Crystal record: Cs2NiGe2O6 (C2221)

The starting structure is that of K2ZnGe2O6 (C2221), with Zn replaced by Ni, and K replaced by Cs.

VASP relaxed the atoms and the lattice in PBE+U, with PBE PAW potentials (O, Ni_pv, Ge_d, Cs_sv), a 520 eV cutoff, Gaussian smearing of 0.05 eV, U = 6.2 eV on Ni d and 4×4×2 k-points along the computed cell's own vectors. r2SCAN was run once at that geometry, with no U, from the same starting spins. The spins are collinear and spin–orbit coupling is left out, so no moment has an orbital part. An atom's moment is the part within a sphere round it, so the atoms' moments needn't add up to the cell's. In a test, such moments on V to Ni lay typically 0.2 to 0.4 μB from measured ordered moments. In a test, a search of spin orders like the one below ended with antiparallel spins for three in four known antiferromagnets, and with parallel ones for seven in eight ferromagnets.

Computing times, on virtual CPUs of a shared Intel Xeon server
Method | k-points | Work | Runs | Total CPU time
PBE+U (VASP) | 4×4×2 | 1 cell of 22 atoms, relaxed | 4 | 2.2 h
r2SCAN (VASP) | 4×4×2 | 1 cell of 22 atoms, fixed geometry | 1 | 77 min
A total includes any relaxation, mostly from another method's geometry, and further runs for band edges, spin states, other properties or references, whose cells and meshes can differ.

The PBE+U formation energy is against the pure elements, each relaxed by the same method but with no U on Ni. It includes the fitted corrections of Wang et al. (2021) that the Materials Project uses: −0.687 eV for each O and −2.541 eV for each Ni. In a test on known compounds, such values lay typically 0.05 eV per atom from measured enthalpies, and over 0.18 in one case of ten. It doesn't show whether the crystal is stable against other compounds.

The crystal is orthorhombic (C2221). Its 22-atom cell in fractional coordinates:
a, b, c = 6.221, 6.221, 11.153 Å; α, β, γ = 90°, 90°, 111.66°
O 0.6371 0.0087 0.3275
O 0.562 0.6989 0.6386
O 0.6989 0.562 0.3614
O 0.3629 0.9913 0.8275
O 0.9706 0.9706 0.5
O 0.438 0.3011 0.1386
O 0.0613 0.9387 0.25
O 0.3011 0.438 0.8614
O 0.0294 0.0294 0
O 0.9387 0.0613 0.75
O 0.9913 0.3629 0.1725
O 0.0087 0.6371 0.6725
Ni 0.6898 0.3102 0.25
Ni 0.3102 0.6898 0.75
Ge 0.8268 0.8648 0.3568
Ge 0.1352 0.1732 0.1432
Ge 0.1732 0.1352 0.8568
Ge 0.8648 0.8268 0.6432
Cs 0.7869 0.437 0.9238
Cs 0.563 0.2131 0.5762
Cs 0.2131 0.563 0.4238
Cs 0.437 0.7869 0.0762

Spin moments in μB, in the same order of atoms:
PBE+U: 0.04 0.03 0.03 0.04 0.01 0.03 0.00 0.03 0.01 0.00 0.04 0.04 1.78 1.78 0.01 0.01 0.01 0.01 0.00 0.00 0.00 0.00
r2SCAN: 0.07 0.06 0.06 0.07 0.01 0.06 0.00 0.06 0.01 0.00 0.07 0.07 1.65 1.65 0.01 0.01 0.01 0.01 0.00 0.00 0.00 0.00

Net spin moment of the 22-atom cell: PBE+U gives 4.00 μB, r2SCAN gives 4.00 μB
Formation energy: PBE+U gives −1.950 eV/atom
Volume: PBE+U gives 18.23 Å³ per atom

In PBE+U the state given has parallel spins, and a gap at the computed k-points. Its spins started with sizes of 3 μB on Ni. The crystal was first relaxed from a start with parallel spins, and one other pattern of signs was then tried at that geometry. The first state is the one given. The other had antiparallel spins that cancel, and lay within 1 meV per atom of Ni of it, above or below. So small a difference leaves the true order open. The relaxation kept the symmetry of the atoms and their starting spins. Any distortions of under 0.02 Å were then averaged out.